Crystal record: Ca4PTe2Cl (I4/mmm)

Ca4PTe2Cl was derived from Ba4SbTe2Cl (I4/mmm) by replacing Ba by Ca, then replacing Sb by P.

Method
We optimised the atoms and lattice with plane-wave r2SCAN in our DFT code, keeping the symmetry. We then ran the hybrid HSE06 (VASP) on the result. For comparison we relaxed it with PBEsol (our DFT code) and the machine-learned potential PET-OMAD-S.

Computing times, on virtual CPUs of a shared AMD EPYC server
Method | k-points | One run
r2SCAN (our DFT code) | 6×6×6 | 47 s on 1 CPU
PBEsol (our DFT code) | 6×6×6 | 30 s on 1 CPU
GLLB-SC (GPAW) | 6×6×6 | not given
HSE06 (VASP) | 3×3×3 | not given
r2SCAN50 (our DFT code) | 3×3×3 | 1.8 min on 1 CPU
PET-OMAD-S | n/a | under 1 s on 1 CPU
One run is the wall time to compute the 8-atom cell from scratch, at fixed geometry with those k-points, plus any analysis of its bands, orbitals and charges, which differs between methods.

Spin-orbit coupling is left out of the properties listed below, though the crystal holds Te. The formation energy's elemental references include orthorhombic P.

Structure
The crystal is tetragonal, I4/mmm (No. 139), with a = 6.072 Å, c = 12.804 Å. Its sites are Cl 2b (0, 0, 1/2); P 2a (0, 0, 0); Te 4d (0, 1/2, 1/4); Ca 4c (0, 1/2, 0), 4e (0, 0, 0.2163).

Properties
Property | r2SCAN | HSE06 | PBEsol | PET-OMAD-S
Band gap (eV) | 2.05 | 2.54 | 1.53 | n/a
Formation energy (eV/atom) | −1.888 | n/a | −1.646 | −1.643
Volume per atom (Å³) | 29.50 | n/a | 28.36 | 28.30
Mean static permittivity | 15.0 | n/a | 17.0 | n/a
Bulk modulus (GPa) | n/a | n/a | 39 | 37
Harmonic-mean electron mass (m_e) | n/a | n/a | 0.343 | n/a

In r2SCAN the gap is direct; the valence edge is mainly P p; the conduction edge is mainly Ca d. r2SCAN50 typically makes a semiconductor's gap 2.2 eV too wide. The hybrid r2SCAN50 in our DFT code disagrees on the band gap, giving 4.81 eV. AK13 in the program VASP disagrees on the harmonic-mean electron mass, giving 0.489 m_e.

Stability
At 0 K, r2SCAN finds no imaginary vibration at the zone centre.